Relaxed structures: RuCoNi2Si8

One point defect at a time was put into RuCoNi2Si8: Ni vacancy; Si interstitial; Co interstitial. The perfect cell has 24 atoms. Its lattice was held, and the atoms relaxed.

RuCoNi2Si8 (P4/mmm), relaxed in PBE (VASP):
{"group": "P4/mmm", "cell": {"a": 5.524, "c": 5.379}, "sites": [["Co", "1b", 0, 0, 0.5], ["Ni", "2f", 0, 0.5, 0], ["Ru", "1d", 0.5, 0.5, 0.5], ["Si", "8r", 0.2423, 0.2423, 0.2483]]}

A neutral Ni vacancy in RuCoNi2Si8 (P4/mmm), 24-atom cell, relaxed in PBE (VASP):
{"group": "Fmm2", "cell": {"a": 10.758, "b": 11.047, "c": 11.047}, "sites": [["Co", "8d", 0.226, 0, 0.009], ["Ni", "4a", 0, 0, 0.7443], ["Ni", "8c", 0, 0.2273, 0.4906], ["Ru", "8b", 0.25, 0.25, 0.2519], ["Si", "16e", 0.112, 0.1302, 0.1241], ["Si", "16e", 0.1174, 0.1251, 0.8798], ["Si", "16e", 0.1318, 0.1172, 0.6192], ["Si", "16e", 0.1344, 0.1097, 0.3788]]}

A neutral Si interstitial in RuCoNi2Si8 (P4/mmm), 24-atom cell, relaxed in PBE (VASP):
{"group": "I4/mmm", "cell": {"a": 7.812, "c": 10.758}, "sites": [["Co", "4d", 0, 0.5, 0.25], ["Ni", "8h", 0.2328, 0.2328, 0], ["Ru", "4e", 0, 0, 0.2869], ["Si", "2b", 0, 0, 0.5], ["Si", "16n", 0, 0.2418, 0.1358], ["Si", "16n", 0, 0.2838, 0.3827]]}

A neutral Co interstitial in RuCoNi2Si8 (P4/mmm), 24-atom cell, relaxed in PBE (VASP):
{"group": "Fmmm", "cell": {"a": 10.758, "b": 11.047, "c": 11.047}, "sites": [["Co", "4a", 0, 0, 0], ["Co", "8i", 0, 0, 0.2451], ["Ni", "8f", 0.25, 0.25, 0.25], ["Ni", "8g", 0.2487, 0, 0], ["Ru", "8h", 0, 0.2464, 0], ["Si", "32p", 0.1258, 0.1212, 0.3711], ["Si", "32p", 0.1302, 0.1273, 0.1326]]}
